Relaxed structures: BaSiF6

In BaSiF6, every F atom was replaced by H, Cl or Br. Each began in the structure of BaSiF6, and the atoms and the lattice relaxed within its symmetry.

BaSiF6 (Fm-3m), relaxed in HSE06:
{"group": "Fm-3m", "cell": {"a": 8.569}, "sites": [["Ba", "4a", 0, 0, 0], ["F", "24e", 0, 0, 0.3026], ["Si", "4b", 0, 0, 0.5]]}

BaSiF6 (Fm-3m), relaxed in PBEsol:
{"group": "Fm-3m", "cell": {"a": 8.53}, "sites": [["Ba", "4a", 0, 0, 0], ["F", "24e", 0, 0, 0.3005], ["Si", "4b", 0, 0, 0.5]]}

BaSiH6 (Fm-3m), unstable to distortion according to a learned potential, relaxed in PBEsol:
{"group": "Fm-3m", "cell": {"a": 8.173}, "sites": [["Ba", "4a", 0, 0, 0], ["H", "24e", 0, 0, 0.3044], ["Si", "4b", 0, 0, 0.5]]}

BaSiH6 (Fm-3m), unstable to distortion according to a learned potential, relaxed in r2SCAN:
{"group": "Fm-3m", "cell": {"a": 8.208}, "sites": [["Ba", "4a", 0, 0, 0], ["H", "24e", 0, 0, 0.3067], ["Si", "4b", 0, 0, 0.5]]}

BaSiCl6 (Fm-3m), unstable to distortion according to a learned potential, relaxed in PBEsol:
{"group": "Fm-3m", "cell": {"a": 10.403}, "sites": [["Ba", "4a", 0, 0, 0], ["Cl", "24e", 0, 0, 0.2875], ["Si", "4b", 0, 0, 0.5]]}

BaSiBr6 (Fm-3m), unstable to distortion according to a learned potential, relaxed in PBEsol:
{"group": "Fm-3m", "cell": {"a": 11.033}, "sites": [["Ba", "4a", 0, 0, 0], ["Br", "24e", 0, 0, 0.283], ["Si", "4b", 0, 0, 0.5]]}

BaSiBr6 (Fm-3m), unstable to distortion according to a learned potential, relaxed in r2SCAN:
{"group": "Fm-3m", "cell": {"a": 11.165}, "sites": [["Ba", "4a", 0, 0, 0], ["Br", "24e", 0, 0, 0.2845], ["Si", "4b", 0, 0, 0.5]]}
